Monoclinic Co3Cu2Al from first principles

The starting structure is that of Cu (Fm-3m), with 1/2 of the Cu replaced by Co and 1/6 of the Cu replaced by Al in one ordered arrangement.

Method
The geometry is from PBEsol (GPAW, 650 eV cutoff) under symmetry constraints. Single-point runs followed with SOGGA11 (VASP). Values from the machine-learned potential SevenNet-0 follow a separate relaxation.

Computing times, on virtual CPUs of a shared Intel Xeon server
Method | k-points | One run
PBEsol (GPAW) | 14×14×6 | 6.4 min on 8 CPUs
SOGGA11 (VASP) | 14×14×6 | not given
SevenNet-0 | n/a | under 1 s on 1 CPU
PBEsol+DMFT (w2dynamics) | 14×14×14 | not given
One run is the wall time to compute the 6-atom cell from scratch, at fixed geometry with those k-points, plus any analysis of its bands, orbitals and charges, which differs between methods. DMFT's k-points and times are for primitive cells, which can have fewer atoms, and one run covers its bands and all the iterations of its loop.

SOGGA11 is a GGA of the Minnesota family, which keeps the gradient expansion to second order and was otherwise fitted to molecules. The density of states is a broadened average over interpolated bands, and can be 20% or more from the value at the Fermi level itself. Bulk Co3Cu2Al was computed with parallel spins. At its relaxed geometry under PBEsol, one antiparallel start ends about 35 meV per magnetic atom higher, and no other order was tried.

Properties
Property | PBEsol | SevenNet-0 | SOGGA11
Formation energy (eV/atom) | −0.006 | −0.048 | n/a
Spin moment per atom (μB) | 0.64 | n/a | 0.56
Volume per atom (Å³) | 11.24 | 11.51 | n/a
Bulk modulus (GPa) | n/a | 160 | n/a
Density of states at E_F (states/eV per atom) | 1.09 | n/a | 1.23

It has no band gap in PBEsol, and the states at the Fermi level are mainly Co d. The force field EAM disagrees on the bulk modulus, giving 98 GPa. Dynamical mean-field theory (PBEsol+DMFT in w2dynamics; U = 7.3 eV and J = 0.88 eV on Co d) describes the paramagnet at 600 K. Such results depend on U and J. The paramagnet is a Fermi liquid. It has a mass enhancement of 2.3 and unscreened d moments of up to 0.9 μB.

Stability
At 0 K, SevenNet-0 finds no imaginary vibration in a supercell of 48 atoms.

Structure
data_Co3Cu2Al
_symmetry_space_group_name_H-M 'C2/m'
_symmetry_Int_Tables_number 12
_cell_length_a 8.431
_cell_length_b 2.6
_cell_length_c 6.746
_cell_angle_alpha 90
_cell_angle_beta 114.16
_cell_angle_gamma 90
loop_
_atom_site_label
_atom_site_fract_x
_atom_site_fract_y
_atom_site_fract_z
Al1 0 0 0
Co1 0 0 0.5
Co2 0.3372 0 0.1677
Cu1 0.3307 0 0.6637